Relaxed structures: ZrTi3O8

In ZrTi3O8, every Ti atom was replaced by Si, Ge, Nb or Hf. Each began in the structure of ZrTi3O8, and the atoms and the lattice relaxed within its symmetry.

ZrSi3O8 (Cmmm), relaxed in LDA:
{"group": "Cmmm", "cell": {"a": 5.967, "b": 6.244, "c": 5.683}, "sites": [["O", "4i", 0, 0.1736, 0], ["O", "4j", 0, 0.1955, 0.5], ["O", "8o", 0.2055, 0.5, 0.2812], ["Si", "2c", 0, 0.5, 0.5], ["Si", "4k", 0, 0, 0.2631], ["Zr", "2b", 0, 0.5, 0]]}

ZrGe3O8 (Cmmm), relaxed in LDA:
{"group": "Cmmm", "cell": {"a": 6.283, "b": 6.428, "c": 5.943}, "sites": [["Ge", "2c", 0, 0.5, 0.5], ["Ge", "4k", 0, 0, 0.2581], ["O", "4i", 0, 0.1803, 0], ["O", "4j", 0, 0.1962, 0.5], ["O", "8o", 0.2018, 0.5, 0.2689], ["Zr", "2b", 0, 0.5, 0]]}

ZrHf3O8 (Cmmm), relaxed in LDA:
{"group": "Cmmm", "cell": {"a": 6.778, "b": 6.785, "c": 6.39}, "sites": [["Hf", "2c", 0, 0.5, 0.5], ["Hf", "4k", 0, 0, 0.2505], ["O", "4i", 0, 0.1937, 0], ["O", "4j", 0, 0.1951, 0.5], ["O", "8o", 0.1954, 0.5, 0.2518], ["Zr", "2b", 0, 0.5, 0]]}

ZrHf3O8 (Cmmm), held on the lattice of ZrTi3O8, relaxed in LDA:
{"group": "Cmmm", "cell": {"a": 6.494, "b": 6.549, "c": 6.003}, "sites": [["Hf", "2c", 0, 0.5, 0.5], ["Hf", "4k", 0, 0, 0.2504], ["O", "4i", 0, 0.1979, 0], ["O", "4j", 0, 0.1991, 0.5], ["O", "8o", 0.1989, 0.5, 0.2516], ["Zr", "2b", 0, 0.5, 0]]}
